Relaxed structures: Al2AsP

One point defect at a time was put into Al2AsP: P vacancy; Li interstitial. The perfect cell has 64 atoms. Its lattice was held, and the atoms relaxed.

A neutral P vacancy in Al2AsP (P-4m2), 64-atom cell, spin-polarized, relaxed in LDA (GPAW):
{"group": "I-42m", "cell": {"a": 11.072, "c": 22.13}, "sites": [["Al", "8i", 0.1182, 0.1182, 0.9476], ["Al", "8i", 0.1246, 0.1246, 0.6897], ["Al", "8i", 0.1247, 0.1247, 0.1889], ["Al", "8i", 0.1258, 0.1258, 0.4396], ["Al", "16j", 0.1244, 0.3723, 0.8109], ["Al", "16j", 0.1247, 0.3752, 0.5606], ["As", "16j", 0.0007, 0.2506, 0.3747], ["As", "16j", 0.0012, 0.2452, 0.8777], ["P", "2b", 0, 0, 0.5], ["P", "4c", 0, 0.5, 0], ["P", "4d", 0, 0.5, 0.25], ["P", "4e", 0, 0, 0.2496], ["P", "8i", 0.2495, 0.2495, 0.001], ["P", "8i", 0.2499, 0.2499, 0.7495]]}

A neutral Li interstitial in Al2AsP (P-4m2), 64-atom cell, relaxed in LDA (GPAW):
{"group": "Fmm2", "cell": {"a": 15.658, "b": 15.658, "c": 22.13}, "sites": [["Al", "4a", 0, 0, 0.0016], ["Al", "4a", 0, 0, 0.2495], ["Al", "4a", 0, 0, 0.5053], ["Al", "4a", 0, 0, 0.7519], ["Al", "8b", 0.25, 0.25, 0.002], ["Al", "8b", 0.25, 0.25, 0.2518], ["Al", "8c", 0, 0.2484, 0.0023], ["Al", "8c", 0, 0.2499, 0.7516], ["Al", "8d", 0.2475, 0, 0.7503], ["Al", "8d", 0.2496, 0, 0.0019], ["Al", "16e", 0.1248, 0.1248, 0.881], ["Al", "16e", 0.1249, 0.1253, 0.6314], ["Al", "16e", 0.1249, 0.125, 0.1306], ["Al", "16e", 0.128, 0.1275, 0.3811], ["As", "8d", 0.1248, 0, 0.0663], ["As", "8d", 0.1249, 0, 0.8165], ["As", "8d", 0.1263, 0, 0.5672], ["As", "8d", 0.1271, 0, 0.3156], ["As", "16e", 0.1249, 0.2492, 0.8161], ["As", "16e", 0.125, 0.2496, 0.5663], ["Li", "4a", 0, 0, 0.3787], ["P", "8c", 0, 0.1249, 0.9412], ["P", "8c", 0, 0.1249, 0.6916], ["P", "8c", 0, 0.125, 0.4417], ["P", "8c", 0, 0.1256, 0.191], ["P", "16e", 0.249, 0.125, 0.9419], ["P", "16e", 0.2496, 0.1254, 0.1912]]}
